Relaxed structures: Mo4ReS9Te

Biaxial strain was applied to Mo4ReS9Te in the (001) plane. Positive strain is tensile. Indices refer to the conventional cell of the ordered crystal (Cm). The atoms and the rest of the lattice relaxed, so that the only stress is the imposed one.

Mo4ReS9Te (Cm), spin-polarized, relaxed in rVV10:
{"group": "Cm", "cell": {"a": 18.167, "b": 3.278, "c": 9.835, "beta": 95.6}, "sites": [["Mo", "2a", 0.0964, 0.5, 0.8035], ["Mo", "2a", 0.1995, 0, 0.5895], ["Mo", "2a", 0.3988, 0, 0.1987], ["Mo", "2a", 0.4995, 0.5, 0.0018], ["Re", "2a", 0.2976, 0.5, 0.3945], ["S", "2a", 0.0321, 0.5, 0.1838], ["S", "2a", 0.1002, 0.5, 0.5543], ["S", "2a", 0.1309, 0, 0.9834], ["S", "2a", 0.2001, 0, 0.3434], ["S", "2a", 0.2995, 0.5, 0.1501], ["S", "2a", 0.3318, 0, 0.569], ["S", "2a", 0.4015, 0, 0.9524], ["S", "2a", 0.4302, 0.5, 0.3801], ["S", "2a", 0.4978, 0.5, 0.7525], ["Te", "2a", 0.248, 0.5, 0.8051]]}

Mo4ReS9Te (Cm), -0.8% biaxial strain in the (001) plane, spin-polarized, relaxed in rVV10:
{"group": "Cm", "cell": {"a": 18.019, "b": 3.251, "c": 9.905, "beta": 95.57}, "sites": [["Mo", "2a", 0.0964, 0.5, 0.8032], ["Mo", "2a", 0.1993, 0, 0.589], ["Mo", "2a", 0.399, 0, 0.199], ["Mo", "2a", 0.4999, 0.5, 0.0023], ["Re", "2a", 0.2975, 0.5, 0.3939], ["S", "2a", 0.0334, 0.5, 0.1833], ["S", "2a", 0.0987, 0.5, 0.5552], ["S", "2a", 0.1322, 0, 0.9821], ["S", "2a", 0.1987, 0, 0.3441], ["S", "2a", 0.2985, 0.5, 0.1507], ["S", "2a", 0.3327, 0, 0.5679], ["S", "2a", 0.4009, 0, 0.9543], ["S", "2a", 0.4313, 0.5, 0.3795], ["S", "2a", 0.4966, 0.5, 0.7541], ["Te", "2a", 0.2491, 0.5, 0.8034]]}

Mo4ReS9Te (Cm), -1.6% biaxial strain in the (001) plane, spin-polarized, relaxed in rVV10:
{"group": "Cm", "cell": {"a": 17.875, "b": 3.225, "c": 9.991, "beta": 95.4}, "sites": [["Mo", "2a", 0.0003, 0, 0.0026], ["Mo", "2a", 0.0964, 0.5, 0.8029], ["Mo", "2a", 0.199, 0, 0.5885], ["Mo", "2a", 0.3991, 0, 0.1993], ["Re", "2a", 0.2974, 0.5, 0.3933], ["S", "2a", 0.0347, 0.5, 0.1823], ["S", "2a", 0.0973, 0.5, 0.5566], ["S", "2a", 0.1334, 0, 0.9804], ["S", "2a", 0.1972, 0, 0.3453], ["S", "2a", 0.2975, 0.5, 0.1518], ["S", "2a", 0.3336, 0, 0.5665], ["S", "2a", 0.4001, 0, 0.9566], ["S", "2a", 0.4323, 0.5, 0.3784], ["S", "2a", 0.4954, 0.5, 0.7562], ["Te", "2a", 0.2503, 0.5, 0.8012]]}

Mo4ReS9Te (Cm), -2.4% biaxial strain in the (001) plane, spin-polarized, relaxed in rVV10:
{"group": "Cm", "cell": {"a": 17.73, "b": 3.199, "c": 10.104, "beta": 95.02}, "sites": [["Mo", "2a", 0.0004, 0, 0.003], ["Mo", "2a", 0.0964, 0.5, 0.8028], ["Mo", "2a", 0.1989, 0, 0.588], ["Mo", "2a", 0.3994, 0, 0.1993], ["Re", "2a", 0.2973, 0.5, 0.3927], ["S", "2a", 0.036, 0.5, 0.1806], ["S", "2a", 0.096, 0.5, 0.5589], ["S", "2a", 0.1346, 0, 0.9781], ["S", "2a", 0.1955, 0, 0.3469], ["S", "2a", 0.2965, 0.5, 0.1536], ["S", "2a", 0.3347, 0, 0.565], ["S", "2a", 0.3992, 0, 0.9594], ["S", "2a", 0.4333, 0.5, 0.3766], ["S", "2a", 0.4942, 0.5, 0.759], ["Te", "2a", 0.2517, 0.5, 0.7982]]}

Mo4ReS9Te (Cm), -2.4% biaxial strain in the (001) plane, other dimensions held, spin-polarized, relaxed in rVV10:
{"group": "Cm", "cell": {"a": 17.731, "b": 3.199, "c": 9.833, "beta": 95.47}, "sites": [["Mo", "2a", 0.0005, 0, 0.0033], ["Mo", "2a", 0.0962, 0.5, 0.8016], ["Mo", "2a", 0.1984, 0, 0.5874], ["Mo", "2a", 0.3995, 0, 0.2003], ["Re", "2a", 0.2974, 0.5, 0.3936], ["S", "2a", 0.0361, 0.5, 0.1861], ["S", "2a", 0.0958, 0.5, 0.5523], ["S", "2a", 0.1345, 0, 0.9822], ["S", "2a", 0.1957, 0, 0.3409], ["S", "2a", 0.2971, 0.5, 0.1492], ["S", "2a", 0.3346, 0, 0.5716], ["S", "2a", 0.3997, 0, 0.9544], ["S", "2a", 0.4335, 0.5, 0.3827], ["S", "2a", 0.4942, 0.5, 0.7532], ["Te", "2a", 0.251, 0.5, 0.8033]]}
